Relaxed structures: IrCoGa2

In IrCoGa2, one Co atom in 8 was replaced by Al, Cu or Rh. All runs used one cell of 32 atoms, in which the atoms and the lattice relaxed.

IrCoGa2 (P4/mmm), spin-polarized, relaxed in PBEsol:
{"group": "P4/mmm", "cell": {"a": 2.947, "c": 5.817}, "sites": [["Co", "1a", 0, 0, 0], ["Ga", "2h", 0.5, 0.5, 0.2316], ["Ir", "1b", 0, 0, 0.5]]}

Al substituting for Co in IrCoGa2 (P4/mmm), 1 in 8, spin-polarized, relaxed in PBEsol:
{"group": "I4/mmm", "cell": {"a": 8.394, "c": 11.695}, "sites": [["Al", "2a", 0, 0, 0], ["Co", "2b", 0, 0, 0.5], ["Co", "4c", 0, 0.5, 0], ["Co", "8h", 0.2492, 0.2492, 0], ["Ga", "16n", 0, 0.2452, 0.3839], ["Ga", "16n", 0, 0.2624, 0.118], ["Ir", "4d", 0, 0.5, 0.25], ["Ir", "4e", 0, 0, 0.2347], ["Ir", "8f", 0.25, 0.25, 0.25]]}

Al substituting for Co in IrCoGa2 (P4/mmm), 1 in 8, spin-polarized, relaxed in r2SCAN (doubtful):
{"group": "I4/mmm", "cell": {"a": 8.386, "c": 11.864}, "sites": [["Al", "2a", 0, 0, 0], ["Co", "2b", 0, 0, 0.5], ["Co", "4c", 0, 0.5, 0], ["Co", "8h", 0.2495, 0.2495, 0.5], ["Ga", "16n", 0, 0.2457, 0.3829], ["Ga", "16n", 0, 0.2629, 0.1178], ["Ir", "4d", 0, 0.5, 0.25], ["Ir", "4e", 0, 0, 0.2327], ["Ir", "8f", 0.25, 0.25, 0.25]]}

Cu substituting for Co in IrCoGa2 (P4/mmm), 1 in 8, spin-polarized, relaxed in PBEsol:
{"group": "I4/mmm", "cell": {"a": 8.378, "c": 11.596}, "sites": [["Co", "2b", 0, 0, 0.5], ["Co", "4c", 0, 0.5, 0], ["Co", "8h", 0.2466, 0.2466, 0.5], ["Cu", "2a", 0, 0, 0], ["Ga", "16n", 0, 0.248, 0.3837], ["Ga", "16n", 0, 0.2546, 0.1159], ["Ir", "4d", 0, 0.5, 0.25], ["Ir", "4e", 0, 0, 0.2439], ["Ir", "8f", 0.25, 0.25, 0.25]]}

Cu substituting for Co in IrCoGa2 (P4/mmm), 1 in 8, spin-polarized, relaxed in r2SCAN (doubtful):
{"group": "I4/mmm", "cell": {"a": 8.333, "c": 11.904}, "sites": [["Co", "2b", 0, 0, 0.5], ["Co", "4c", 0, 0.5, 0], ["Co", "8h", 0.2476, 0.2476, 0], ["Cu", "2a", 0, 0, 0], ["Ga", "16n", 0, 0.25, 0.3844], ["Ga", "16n", 0, 0.2549, 0.1183], ["Ir", "4d", 0, 0.5, 0.25], ["Ir", "4e", 0, 0, 0.2494], ["Ir", "8f", 0.25, 0.25, 0.25]]}

Rh substituting for Co in IrCoGa2 (P4/mmm), 1 in 8, spin-polarized, relaxed in PBEsol:
{"group": "I4/mmm", "cell": {"a": 8.36, "c": 11.69}, "sites": [["Co", "2b", 0, 0, 0.5], ["Co", "4c", 0, 0.5, 0], ["Co", "8h", 0.2493, 0.2493, 0], ["Ga", "16n", 0, 0.2491, 0.3848], ["Ga", "16n", 0, 0.2547, 0.1182], ["Ir", "4d", 0, 0.5, 0.25], ["Ir", "4e", 0, 0, 0.2518], ["Ir", "8f", 0.25, 0.25, 0.25], ["Rh", "2a", 0, 0, 0]]}

Rh substituting for Co in IrCoGa2 (P4/mmm), 1 in 8, spin-polarized, relaxed in r2SCAN (doubtful):
{"group": "I4/mmm", "cell": {"a": 8.332, "c": 11.917}, "sites": [["Co", "2b", 0, 0, 0.5], ["Co", "4c", 0, 0.5, 0], ["Co", "8h", 0.2495, 0.2495, 0], ["Ga", "16n", 0, 0.2497, 0.3846], ["Ga", "16n", 0, 0.2547, 0.1184], ["Ir", "4d", 0, 0.5, 0.25], ["Ir", "4e", 0, 0, 0.2516], ["Ir", "8f", 0.25, 0.25, 0.25], ["Rh", "2a", 0, 0, 0]]}
